CaAu2Al (R-3m)

CaAu2Al was derived from CaCu2Al (R-3m) by replacing Cu by Au.

Our DFT code relaxed the cell in r2SCAN, with our DFT code's soft PAW datasets, plane waves to 500 eV, Gaussian smearing of 0.1 eV. A copy was also relaxed with PBEsol (our DFT code).

Computing times, on virtual CPUs of a shared AMD EPYC server
Method | k-points | One run
r2SCAN (our DFT code) | 11×11×11 | 49 s on 1 CPU
PBEsol (our DFT code) | 11×11×11 | 34 s on 1 CPU
r2SCAN+D3(BJ) (GPAW) | 11×11×11 | not given
MN12-L (VASP) | 11×11×11 | not given
HSE12 (our DFT code) | 9×9×9 | 2.3 min on 6 CPUs
HSE06 (our DFT code) | 9×9×9 | 1.8 min on 6 CPUs
One run is the wall time to compute the 4-atom cell from scratch, at fixed geometry with those k-points, plus any analysis of its bands, orbitals and charges, which differs between methods.

The plasma energy is the unscreened one, from the bands' slopes on the Fermi surface, which was sampled on a fine grid of its own, and not on the k-mesh. It is not the plasmon's energy, which is shifted by transitions between bands. Among metals that have been measured, Drude fits to optical data mostly come within 10% of such values for simple and noble metals. They are up to about 40% lower for transition metals and their compounds, and lower still for strongly correlated ones. The mean over directions is a root mean square, and can be far from the value in any one direction: here the values in the basal plane and along c differ by a factor of up to 2.0. Spin-orbit coupling can matter with Au: in tests on metals with 5d elements, it lowered the plasma energy by 5% typically and 17% at most. The resistivity is only the part that phonons cause in a perfect, ordered crystal, by the Boltzmann equation with harmonic phonons and no thermal expansion. In tests, half of 74 compounds measured 1.1 to 2 times r2SCAN's value, or 1.2 to 2.1 times PBEsol's, in part from their defects. A quarter measured more, carbides often several times as much, and a few about a third less than was computed. Spin-orbit coupling is left out, and can matter with Au: in tests with Ta, W, Re, Ir and Pt, leaving it out put the resistivity 4 to 36% low. The mean over directions is the inverse of the mean conductivity, and is near a polycrystal's value.

Method | Formation energy (eV/atom) | Volume per atom (Å³) | Resistivity from phonons at 300 K (mean over directions), in μΩ cm | Drude plasma energy (mean over directions), in eV
r2SCAN | −0.677 | 21.67 | 11.5 | 6.76
PBEsol | −0.633 | 21.00 | 11.3 | 6.77

It has no band gap in r2SCAN. It has none in HSE12 or HSE06 either.

At 0 K, r2SCAN finds no imaginary vibration in a supercell of 256 atoms.

Trigonal, R-3m (No. 166, hexagonal axes), with a = 4.449 Å, c = 15.172 Å
Al 3b (0, 0, 1/2)
Ca 3a (0, 0, 0)
Au 6c (0, 0, 0.2076)